Relaxed structures: FeCo2Ni

In FeCo2Ni, every Fe atom was replaced by Ti, Mn, Cu or Ru. Each began in the structure of FeCo2Ni, and the atoms and the lattice relaxed within its symmetry.

FeCo2Ni (P4/mmm), spin-polarized, relaxed in optB88-vdW (SIESTA):
{"group": "P4/mmm", "cell": {"a": 3.521, "c": 3.563}, "sites": [["Co", "2e", 0, 0.5, 0.5], ["Fe", "1a", 0, 0, 0], ["Ni", "1c", 0.5, 0.5, 0]]}

TiCo2Ni (P4/mmm), spin-polarized, relaxed in optB88-vdW (SIESTA):
{"group": "P4/mmm", "cell": {"a": 3.598, "c": 3.573}, "sites": [["Co", "2e", 0, 0.5, 0.5], ["Ni", "1c", 0.5, 0.5, 0], ["Ti", "1a", 0, 0, 0]]}

MnCo2Ni (P4/mmm), spin-polarized, relaxed in optB88-vdW (SIESTA):
{"group": "P4/mmm", "cell": {"a": 3.511, "c": 3.499}, "sites": [["Co", "2e", 0, 0.5, 0.5], ["Mn", "1a", 0, 0, 0], ["Ni", "1c", 0.5, 0.5, 0]]}

CuCo2Ni (P4/mmm), spin-polarized, relaxed in optB88-vdW (SIESTA):
{"group": "P4/mmm", "cell": {"a": 3.483, "c": 3.68}, "sites": [["Co", "2e", 0, 0.5, 0.5], ["Cu", "1a", 0, 0, 0], ["Ni", "1c", 0.5, 0.5, 0]]}

RuCo2Ni (P4/mmm), spin-polarized, relaxed in optB88-vdW (SIESTA):
{"group": "P4/mmm", "cell": {"a": 3.606, "c": 3.572}, "sites": [["Co", "2e", 0, 0.5, 0.5], ["Ni", "1c", 0.5, 0.5, 0], ["Ru", "1a", 0, 0, 0]]}

TiCo2Ni (P4/mmm), held on the lattice of FeCo2Ni, spin-polarized, relaxed in PBEsol (VASP):
{"group": "P4/mmm", "cell": {"a": 3.475, "c": 3.498}, "sites": [["Co", "2e", 0, 0.5, 0.5], ["Ni", "1c", 0.5, 0.5, 0], ["Ti", "1a", 0, 0, 0]]}

TiCo2Ni (P4/mmm), held on the lattice of FeCo2Ni, spin-polarized, relaxed in optB88-vdW (SIESTA):
{"group": "P4/mmm", "cell": {"a": 3.519, "c": 3.565}, "sites": [["Co", "2e", 0, 0.5, 0.5], ["Ni", "1c", 0.5, 0.5, 0], ["Ti", "1a", 0, 0, 0]]}
